Relaxed structures: GeSi2N4

In GeSi2N4, a fraction x of the Ge atoms was replaced by Zr. Every composition used one cell of 14 atoms with 2 of these sites, and the atoms and the lattice relaxed.

ZrSi2N4 (P21/m), unstable to distortion according to a learned potential, relaxed in PBEsol (VASP):
{"group": "P2_1/m", "cell": {"a": 7.914, "b": 3.052, "c": 7.929, "beta": 115.21}, "sites": [["N", "2e", 0.025, 0.75, 0.6685], ["N", "2e", 0.2927, 0.25, 0.9708], ["N", "2e", 0.3224, 0.75, 0.2816], ["N", "2e", 0.368, 0.75, 0.7018], ["Si", "2e", 0.2542, 0.75, 0.8445], ["Si", "2e", 0.3917, 0.25, 0.2159], ["Zr", "2e", 0.1593, 0.75, 0.4308]]}
